Relaxed structures: ScCuO2

Films of ScCuO2 with (11-20) faces were cut to different thicknesses. Each has the bulk's composition, and bare surfaces. The in-plane lattice was held at the bulk's, and all atoms relaxed.

The (11-20) surface of ScCuO2 (R-3m), 4.8 Å film, relaxed in HSE06:
12
Lattice="5.9818 0.0014 0 -1.7375 5.3046 0 0 0 16.2022" pbc="T T F"
Sc 2.991 0.001 6.624
O 3.436 1.926 6.557
Cu -0.869 2.652 6.57
O 0.808 3.38 6.557
Cu 0 0 8.101
O 1.728 0.556 8.101
Sc 2.122 2.653 8.101
O 2.516 4.75 8.101
Sc 2.991 0.001 9.578
O 3.436 1.926 9.645
Cu -0.869 2.652 9.632
O 0.808 3.38 9.645

The (11-20) surface of ScCuO2 (R-3m), 4.8 Å film, relaxed in PBEsol:
12
Lattice="5.9392 0 0 -1.7264 5.2708 0 0 0 16.2022" pbc="T T F"
Sc 2.97 0 6.62
O 3.416 1.928 6.572
O 0.797 3.343 6.572
Cu -0.863 2.635 6.715
Cu 0 0 8.101
O 1.715 0.538 8.101
Sc 2.106 2.635 8.101
O 2.498 4.733 8.101
Cu -0.863 2.635 9.487
Sc 2.97 0 9.582
O 3.416 1.928 9.63
O 0.797 3.343 9.63

The (11-20) surface of ScCuO2 (R-3m), 4.8 Å film, relaxed in r2SCAN:
12
Lattice="5.9731 0.0028 0 -1.7338 5.2931 0 0 0 16.2022" pbc="T T F"
Sc 2.987 0.001 6.615
O 3.439 1.935 6.569
O 0.801 3.361 6.569
Cu -0.867 2.647 6.678
Cu 0 0 8.101
O 1.722 0.544 8.101
Sc 2.12 2.648 8.101
O 2.517 4.752 8.101
Cu -0.867 2.647 9.524
Sc 2.987 0.001 9.588
O 3.439 1.935 9.633
O 0.801 3.361 9.633

The (11-20) surface of ScCuO2 (R-3m), 4.8 Å film, relaxed in r2SCAN+D3(BJ)-ATM:
12
Lattice="5.9654 0.0069 0 -1.7279 5.2752 0 0 0 16.2022" pbc="T T F"
Sc 2.983 0.003 6.613
O 3.434 1.935 6.568
O 0.803 3.347 6.568
Cu -0.864 2.638 6.684
Cu 0 0 8.101
O 1.721 0.542 8.101
Sc 2.119 2.641 8.101
O 2.517 4.74 8.101
Cu -0.864 2.638 9.518
Sc 2.983 0.003 9.589
O 3.434 1.935 9.634
O 0.803 3.347 9.634

The (11-20) surface of ScCuO2 (R-3m), 6.4 Å film, relaxed in HSE06:
16
Lattice="5.9818 0.0014 0 -1.7375 5.3046 0 0 0 17.8032" pbc="T T F"
O 3.441 1.924 6.513
Cu -0.869 2.652 6.524
O 0.803 3.382 6.513
Sc 2.991 0.001 6.748
Sc 2.122 2.653 7.889
O 1.725 0.589 8.141
O 2.519 4.717 8.141
Cu 0 0 8.18
Cu -0.869 2.652 9.623
O 3.388 2.065 9.662
O 0.856 3.241 9.662
Sc 2.991 0.001 9.915
Sc 2.122 2.653 11.055
Cu 0 0 11.28
O 1.672 0.729 11.29
O 2.572 4.577 11.29

The (11-20) surface of ScCuO2 (R-3m), 6.4 Å film, relaxed in PBEsol:
16
Lattice="5.9392 0 0 -1.7264 5.2708 0 0 0 17.8032" pbc="T T F"
O 3.424 1.925 6.535
O 0.788 3.345 6.535
Sc 2.97 0 6.747
Cu -0.863 2.635 6.69
Sc 2.106 2.635 7.909
O 1.712 0.573 8.148
O 2.501 4.697 8.148
Cu 0 0 8.271
Cu -0.863 2.635 9.532
O 3.364 2.062 9.655
O 0.849 3.209 9.655
Sc 2.97 0 9.894
Cu 0 0 11.113
Sc 2.106 2.635 11.056
O 1.652 0.71 11.268
O 2.561 4.561 11.268

The (11-20) surface of ScCuO2 (R-3m), 6.4 Å film, relaxed in r2SCAN:
16
Lattice="5.9731 0.0028 0 -1.7338 5.2931 0 0 0 17.8032" pbc="T T F"
O 3.446 1.934 6.531
O 0.793 3.362 6.531
Cu -0.867 2.647 6.646
Sc 2.987 0.001 6.735
Sc 2.12 2.648 7.907
O 1.721 0.577 8.142
O 2.519 4.719 8.142
Cu 0 0 8.237
Cu -0.867 2.647 9.566
O 3.385 2.072 9.661
O 0.854 3.223 9.661
Sc 2.987 0.001 9.897
Sc 2.12 2.648 11.068
Cu 0 0 11.158
O 1.66 0.715 11.272
O 2.579 4.581 11.272

The (11-20) surface of ScCuO2 (R-3m), 6.4 Å film, relaxed in r2SCAN+D3(BJ)-ATM:
16
Lattice="5.9654 0.0069 0 -1.7279 5.2752 0 0 0 17.8032" pbc="T T F"
O 3.442 1.934 6.533
O 0.795 3.348 6.533
Sc 2.983 0.003 6.733
Cu -0.864 2.638 6.66
Sc 2.119 2.641 7.912
O 1.719 0.574 8.143
O 2.518 4.708 8.143
Cu 0 0 8.245
Cu -0.864 2.638 9.559
O 3.382 2.07 9.66
O 0.855 3.212 9.66
Sc 2.983 0.003 9.891
Cu 0 0 11.143
Sc 2.119 2.641 11.07
O 1.659 0.711 11.271
O 2.578 4.571 11.271

The (11-20) surface of ScCuO2 (R-3m), 8.0 Å film, relaxed in HSE06:
20
Lattice="5.9818 0.0014 0 -1.7375 5.3046 0 0 0 19.4043" pbc="T T F"
O 3.441 1.93 6.541
O 0.803 3.376 6.541
Cu -0.869 2.652 6.551
Sc 2.991 0.001 6.662
Sc 2.122 2.653 7.993
Cu 0 0 8.128
O 1.73 0.564 8.096
O 2.514 4.742 8.096
Sc 2.991 0.001 9.702
O 3.362 2.075 9.702
Cu -0.869 2.652 9.702
O 0.882 3.231 9.702
Cu 0 0 11.276
O 1.73 0.564 11.308
O 2.514 4.742 11.308
Sc 2.122 2.653 11.411
Sc 2.991 0.001 12.742
O 3.441 1.93 12.864
Cu -0.869 2.652 12.854
O 0.803 3.376 12.864

The (11-20) surface of ScCuO2 (R-3m), 8.0 Å film, relaxed in PBEsol:
20
Lattice="5.9392 0 0 -1.7264 5.2708 0 0 0 19.4043" pbc="T T F"
O 3.424 1.93 6.57
O 0.789 3.341 6.57
Sc 2.97 0 6.67
Cu -0.863 2.635 6.707
Sc 2.106 2.635 8.007
O 1.713 0.554 8.106
O 2.5 4.717 8.106
Cu 0 0 8.219
Sc 2.97 0 9.702
O 3.341 2.068 9.702
Cu -0.863 2.635 9.702
O 0.871 3.203 9.702
Cu 0 0 11.186
O 1.713 0.554 11.299
O 2.5 4.717 11.299
Sc 2.106 2.635 11.397
Sc 2.97 0 12.735
Cu -0.863 2.635 12.698
O 3.424 1.93 12.835
O 0.789 3.341 12.835

The (11-20) surface of ScCuO2 (R-3m), 8.0 Å film, relaxed in r2SCAN:
20
Lattice="5.9731 0.0028 0 -1.7338 5.2931 0 0 0 19.4043" pbc="T T F"
O 3.445 1.938 6.56
O 0.794 3.358 6.56
Sc 2.987 0.001 6.655
Cu -0.867 2.647 6.658
Sc 2.12 2.648 8.002
O 1.722 0.557 8.099
O 2.517 4.739 8.099
Cu 0 0 8.177
Sc 2.987 0.001 9.702
O 3.364 2.077 9.702
Cu -0.867 2.647 9.702
O 0.876 3.219 9.702
Cu 0 0 11.227
O 1.722 0.557 11.305
O 2.517 4.739 11.305
Sc 2.12 2.648 11.403
Sc 2.987 0.001 12.749
Cu -0.867 2.647 12.746
O 3.445 1.938 12.845
O 0.794 3.358 12.845

The (11-20) surface of ScCuO2 (R-3m), 8.0 Å film, relaxed in r2SCAN+D3(BJ)-ATM:
20
Lattice="5.9654 0.0069 0 -1.7279 5.2752 0 0 0 19.4043" pbc="T T F"
O 3.442 1.937 6.564
O 0.796 3.345 6.564
Sc 2.983 0.003 6.658
Cu -0.864 2.638 6.675
Sc 2.119 2.641 8.007
O 1.72 0.556 8.103
O 2.518 4.726 8.103
Cu 0 0 8.196
Sc 2.983 0.003 9.702
O 3.361 2.074 9.702
Cu -0.864 2.638 9.702
O 0.876 3.208 9.702
Cu 0 0 11.208
O 1.72 0.556 11.302
O 2.518 4.726 11.302
Sc 2.119 2.641 11.397
Sc 2.983 0.003 12.746
Cu -0.864 2.638 12.73
O 3.442 1.937 12.84
O 0.796 3.345 12.84

The (11-20) surface of ScCuO2 (R-3m), 9.6 Å film, relaxed in HSE06:
24
Lattice="5.9818 0.0014 0 -1.7375 5.3046 0 0 0 21.0054" pbc="T T F"
O 3.441 1.927 6.52
Cu -0.869 2.652 6.529
O 0.803 3.379 6.52
Sc 2.991 0.001 6.698
Sc 2.122 2.653 7.935
Cu 0 0 8.144
O 1.727 0.575 8.113
O 2.517 4.731 8.113
O 3.371 2.078 9.672
Cu -0.869 2.652 9.664
O 0.874 3.228 9.672
Sc 2.991 0.001 9.792
Sc 2.122 2.653 11.213
Cu 0 0 11.342
O 1.742 0.576 11.333
O 2.502 4.73 11.333
O 3.386 2.079 12.893
Cu -0.869 2.652 12.861
O 0.859 3.228 12.893
Sc 2.991 0.001 13.071
Sc 2.122 2.653 14.308
Cu 0 0 14.477
O 1.672 0.726 14.486
O 2.572 4.58 14.486

The (11-20) surface of ScCuO2 (R-3m), 9.6 Å film, relaxed in PBEsol:
24
Lattice="5.9392 0 0 -1.7264 5.2708 0 0 0 21.0054" pbc="T T F"
O 3.423 1.928 6.553
O 0.789 3.343 6.553
Sc 2.97 0 6.708
Cu -0.863 2.635 6.699
Sc 2.106 2.635 7.958
O 1.712 0.562 8.13
O 2.501 4.708 8.13
Cu 0 0 8.202
Cu -0.863 2.635 9.637
O 3.352 2.067 9.676
O 0.861 3.204 9.676
Sc 2.97 0 9.793
Sc 2.106 2.635 11.212
O 1.724 0.569 11.329
O 2.489 4.702 11.329
Cu 0 0 11.369
Cu -0.863 2.635 12.803
O 3.364 2.073 12.876
O 0.849 3.198 12.876
Sc 2.97 0 13.047
Cu 0 0 14.306
Sc 2.106 2.635 14.297
O 1.653 0.707 14.453
O 2.56 4.563 14.453

The (11-20) surface of ScCuO2 (R-3m), 9.6 Å film, relaxed in r2SCAN:
24
Lattice="5.9731 0.0028 0 -1.7338 5.2931 0 0 0 21.0054" pbc="T T F"
O 3.445 1.936 6.54
O 0.794 3.36 6.54
Cu -0.867 2.647 6.646
Sc 2.987 0.001 6.69
Sc 2.12 2.648 7.949
O 1.721 0.566 8.118
O 2.519 4.73 8.118
Cu 0 0 8.174
Cu -0.867 2.647 9.644
O 3.373 2.078 9.674
O 0.866 3.218 9.674
Sc 2.987 0.001 9.788
Sc 2.12 2.648 11.217
O 1.733 0.571 11.331
O 2.506 4.725 11.331
Cu 0 0 11.361
Cu -0.867 2.647 12.831
O 3.385 2.083 12.888
O 0.854 3.213 12.888
Sc 2.987 0.001 13.056
Sc 2.12 2.648 14.315
Cu 0 0 14.359
O 1.661 0.713 14.465
O 2.578 4.583 14.465

The (11-20) surface of ScCuO2 (R-3m), 9.6 Å film, relaxed in r2SCAN+D3(BJ)-ATM:
24
Lattice="5.9654 0.0069 0 -1.7279 5.2752 0 0 0 21.0054" pbc="T T F"
O 3.441 1.936 6.547
O 0.796 3.347 6.547
Sc 2.983 0.003 6.694
Cu -0.864 2.638 6.665
Sc 2.119 2.641 7.959
O 1.719 0.564 8.124
O 2.519 4.718 8.124
Cu 0 0 8.194
O 3.371 2.075 9.677
Cu -0.864 2.638 9.653
O 0.867 3.207 9.677
Sc 2.983 0.003 9.788
Sc 2.119 2.641 11.218
O 1.731 0.57 11.328
O 2.507 4.713 11.328
Cu 0 0 11.352
Cu -0.864 2.638 12.812
O 3.383 2.08 12.881
O 0.855 3.202 12.881
Sc 2.983 0.003 13.047
Cu 0 0 14.341
Sc 2.119 2.641 14.311
O 1.66 0.709 14.458
O 2.578 4.573 14.458
